Relaxed structures: IrCoNi4Al6

In IrCoNi4Al6, every Co atom was replaced by Ru, Rh or Pt. Each began in the structure of IrCoNi4Al6, and the atoms and the lattice relaxed within its symmetry.

IrCoNi4Al6 (I4mm), relaxed in PBEsol (our DFT code):
{"group": "I4mm", "cell": {"a": 4.031, "c": 17.707}, "sites": [["Al", "4b", 0, 0.5, 0.0784], ["Al", "4b", 0, 0.5, 0.2541], ["Al", "4b", 0, 0.5, 0.4173], ["Co", "2a", 0, 0, 0.4997], ["Ir", "2a", 0, 0, 0.6656], ["Ni", "2a", 0, 0, 0.167], ["Ni", "2a", 0, 0, 0.3383], ["Ni", "2a", 0, 0, 0.8329], ["Ni", "2a", 0, 0, 0.9968]]}

IrCoNi4Al6 (I4mm), relaxed in optB88-vdW (VASP):
{"group": "I4mm", "cell": {"a": 4.065, "c": 17.872}, "sites": [["Al", "4b", 0, 0.5, 0.0782], ["Al", "4b", 0, 0.5, 0.2542], ["Al", "4b", 0, 0.5, 0.4173], ["Co", "2a", 0, 0, 0.4996], ["Ir", "2a", 0, 0, 0.6654], ["Ni", "2a", 0, 0, 0.1671], ["Ni", "2a", 0, 0, 0.3385], ["Ni", "2a", 0, 0, 0.833], ["Ni", "2a", 0, 0, 0.9968]]}

IrCoNi4Al6 (I4mm), relaxed in OFR2 (VASP):
{"group": "I4mm", "cell": {"a": 4.023, "c": 17.709}, "sites": [["Al", "4b", 0, 0.5, 0.0782], ["Al", "4b", 0, 0.5, 0.2544], ["Al", "4b", 0, 0.5, 0.4173], ["Co", "2a", 0, 0, 0.4995], ["Ir", "2a", 0, 0, 0.6655], ["Ni", "2a", 0, 0, 0.1669], ["Ni", "2a", 0, 0, 0.3384], ["Ni", "2a", 0, 0, 0.8332], ["Ni", "2a", 0, 0, 0.9968]]}

IrCoNi4Al6 (I4mm), relaxed in HSE06 (our DFT code):
{"group": "I4mm", "cell": {"a": 4.015, "c": 17.815}, "sites": [["Al", "4b", 0, 0.5, 0.0779], ["Al", "4b", 0, 0.5, 0.2546], ["Al", "4b", 0, 0.5, 0.4172], ["Co", "2a", 0, 0, 0.5008], ["Ir", "2a", 0, 0, 0.6649], ["Ni", "2a", 0, 0, 0.1663], ["Ni", "2a", 0, 0, 0.3404], ["Ni", "2a", 0, 0, 0.8317], ["Ni", "2a", 0, 0, 0.9966]]}

IrCoNi4Al6 (I4mm), relaxed in HSEsol (our DFT code):
{"group": "I4mm", "cell": {"a": 3.987, "c": 17.699}, "sites": [["Al", "4b", 0, 0.5, 0.0777], ["Al", "4b", 0, 0.5, 0.2548], ["Al", "4b", 0, 0.5, 0.4172], ["Co", "2a", 0, 0, 0.5008], ["Ir", "2a", 0, 0, 0.6649], ["Ni", "2a", 0, 0, 0.1662], ["Ni", "2a", 0, 0, 0.3404], ["Ni", "2a", 0, 0, 0.8318], ["Ni", "2a", 0, 0, 0.9965]]}

IrRuNi4Al6 (I4mm), relaxed in PBEsol (our DFT code):
{"group": "I4mm", "cell": {"a": 4.033, "c": 18.174}, "sites": [["Al", "4b", 0, 0.5, 0.0818], ["Al", "4b", 0, 0.5, 0.2541], ["Al", "4b", 0, 0.5, 0.4139], ["Ir", "2a", 0, 0, 0.6668], ["Ni", "2a", 0, 0, 0.1697], ["Ni", "2a", 0, 0, 0.337], ["Ni", "2a", 0, 0, 0.8303], ["Ni", "2a", 0, 0, 0.9974], ["Ru", "2a", 0, 0, 0.4991]]}

IrRuNi4Al6 (I4mm), relaxed in optB88-vdW (VASP):
{"group": "I4mm", "cell": {"a": 4.066, "c": 18.364}, "sites": [["Al", "4b", 0, 0.5, 0.0818], ["Al", "4b", 0, 0.5, 0.2542], ["Al", "4b", 0, 0.5, 0.4138], ["Ir", "2a", 0, 0, 0.6666], ["Ni", "2a", 0, 0, 0.1699], ["Ni", "2a", 0, 0, 0.3371], ["Ni", "2a", 0, 0, 0.8303], ["Ni", "2a", 0, 0, 0.9976], ["Ru", "2a", 0, 0, 0.499]]}

IrRuNi4Al6 (I4mm), relaxed in HSE06 (our DFT code):
{"group": "I4mm", "cell": {"a": 4.019, "c": 18.297}, "sites": [["Al", "4b", 0, 0.5, 0.0812], ["Al", "4b", 0, 0.5, 0.2545], ["Al", "4b", 0, 0.5, 0.4141], ["Ir", "2a", 0, 0, 0.6663], ["Ni", "2a", 0, 0, 0.1689], ["Ni", "2a", 0, 0, 0.3387], ["Ni", "2a", 0, 0, 0.829], ["Ni", "2a", 0, 0, 0.9977], ["Ru", "2a", 0, 0, 0.4998]]}

IrRuNi4Al6 (I4mm), relaxed in HSEsol (our DFT code):
{"group": "I4mm", "cell": {"a": 3.992, "c": 18.178}, "sites": [["Al", "4b", 0, 0.5, 0.0811], ["Al", "4b", 0, 0.5, 0.2547], ["Al", "4b", 0, 0.5, 0.414], ["Ir", "2a", 0, 0, 0.6664], ["Ni", "2a", 0, 0, 0.1689], ["Ni", "2a", 0, 0, 0.3387], ["Ni", "2a", 0, 0, 0.8291], ["Ni", "2a", 0, 0, 0.9976], ["Ru", "2a", 0, 0, 0.4997]]}

IrRhNi4Al6 (I4mm), relaxed in PBEsol (our DFT code):
{"group": "I4mm", "cell": {"a": 4.066, "c": 17.917}, "sites": [["Al", "4b", 0, 0.5, 0.0826], ["Al", "4b", 0, 0.5, 0.2541], ["Al", "4b", 0, 0.5, 0.4133], ["Ir", "2a", 0, 0, 0.6675], ["Ni", "2a", 0, 0, 0.1692], ["Ni", "2a", 0, 0, 0.3361], ["Ni", "2a", 0, 0, 0.8314], ["Ni", "2a", 0, 0, 0.9966], ["Rh", "2a", 0, 0, 0.4994]]}

IrRhNi4Al6 (I4mm), relaxed in optB88-vdW (VASP):
{"group": "I4mm", "cell": {"a": 4.101, "c": 18.091}, "sites": [["Al", "4b", 0, 0.5, 0.0826], ["Al", "4b", 0, 0.5, 0.2542], ["Al", "4b", 0, 0.5, 0.4132], ["Ir", "2a", 0, 0, 0.6675], ["Ni", "2a", 0, 0, 0.1692], ["Ni", "2a", 0, 0, 0.336], ["Ni", "2a", 0, 0, 0.8316], ["Ni", "2a", 0, 0, 0.9966], ["Rh", "2a", 0, 0, 0.4993]]}

IrRhNi4Al6 (I4mm), relaxed in HSE06 (our DFT code):
{"group": "I4mm", "cell": {"a": 4.055, "c": 18.018}, "sites": [["Al", "4b", 0, 0.5, 0.0823], ["Al", "4b", 0, 0.5, 0.2545], ["Al", "4b", 0, 0.5, 0.4131], ["Ir", "2a", 0, 0, 0.6668], ["Ni", "2a", 0, 0, 0.1689], ["Ni", "2a", 0, 0, 0.3377], ["Ni", "2a", 0, 0, 0.8299], ["Ni", "2a", 0, 0, 0.9962], ["Rh", "2a", 0, 0, 0.5005]]}

IrRhNi4Al6 (I4mm), relaxed in HSEsol (our DFT code):
{"group": "I4mm", "cell": {"a": 4.027, "c": 17.905}, "sites": [["Al", "4b", 0, 0.5, 0.0822], ["Al", "4b", 0, 0.5, 0.2547], ["Al", "4b", 0, 0.5, 0.4131], ["Ir", "2a", 0, 0, 0.6669], ["Ni", "2a", 0, 0, 0.169], ["Ni", "2a", 0, 0, 0.3377], ["Ni", "2a", 0, 0, 0.83], ["Ni", "2a", 0, 0, 0.9962], ["Rh", "2a", 0, 0, 0.5004]]}

IrPtNi4Al6 (I4mm), relaxed in PBEsol (our DFT code):
{"group": "I4mm", "cell": {"a": 4.107, "c": 17.83}, "sites": [["Al", "4b", 0, 0.5, 0.0849], ["Al", "4b", 0, 0.5, 0.254], ["Al", "4b", 0, 0.5, 0.4114], ["Ir", "2a", 0, 0, 0.6694], ["Ni", "2a", 0, 0, 0.1689], ["Ni", "2a", 0, 0, 0.3334], ["Ni", "2a", 0, 0, 0.8321], ["Ni", "2a", 0, 0, 0.9963], ["Pt", "2a", 0, 0, 0.4992]]}

IrPtNi4Al6 (I4mm), relaxed in optB88-vdW (VASP):
{"group": "I4mm", "cell": {"a": 4.14, "c": 18.031}, "sites": [["Al", "4b", 0, 0.5, 0.0851], ["Al", "4b", 0, 0.5, 0.2541], ["Al", "4b", 0, 0.5, 0.4113], ["Ir", "2a", 0, 0, 0.6699], ["Ni", "2a", 0, 0, 0.1684], ["Ni", "2a", 0, 0, 0.3326], ["Ni", "2a", 0, 0, 0.8329], ["Ni", "2a", 0, 0, 0.9964], ["Pt", "2a", 0, 0, 0.4989]]}

IrPtNi4Al6 (I4mm), relaxed in OFR2 (VASP):
{"group": "I4mm", "cell": {"a": 4.097, "c": 17.861}, "sites": [["Al", "4b", 0, 0.5, 0.0849], ["Al", "4b", 0, 0.5, 0.2542], ["Al", "4b", 0, 0.5, 0.4113], ["Ir", "2a", 0, 0, 0.6695], ["Ni", "2a", 0, 0, 0.169], ["Ni", "2a", 0, 0, 0.333], ["Ni", "2a", 0, 0, 0.8324], ["Ni", "2a", 0, 0, 0.9963], ["Pt", "2a", 0, 0, 0.499]]}

IrPtNi4Al6 (I4mm), relaxed in HSE06 (our DFT code):
{"group": "I4mm", "cell": {"a": 4.114, "c": 17.803}, "sites": [["Al", "4b", 0, 0.5, 0.085], ["Al", "4b", 0, 0.5, 0.2541], ["Al", "4b", 0, 0.5, 0.4115], ["Ir", "2a", 0, 0, 0.6685], ["Ni", "2a", 0, 0, 0.1695], ["Ni", "2a", 0, 0, 0.3351], ["Ni", "2a", 0, 0, 0.8303], ["Ni", "2a", 0, 0, 0.9948], ["Pt", "2a", 0, 0, 0.5006]]}

IrPtNi4Al6 (I4mm), relaxed in HSEsol (our DFT code):
{"group": "I4mm", "cell": {"a": 4.085, "c": 17.692}, "sites": [["Al", "4b", 0, 0.5, 0.0849], ["Al", "4b", 0, 0.5, 0.2543], ["Al", "4b", 0, 0.5, 0.4114], ["Ir", "2a", 0, 0, 0.6685], ["Ni", "2a", 0, 0, 0.1696], ["Ni", "2a", 0, 0, 0.3352], ["Ni", "2a", 0, 0, 0.8303], ["Ni", "2a", 0, 0, 0.9948], ["Pt", "2a", 0, 0, 0.5006]]}
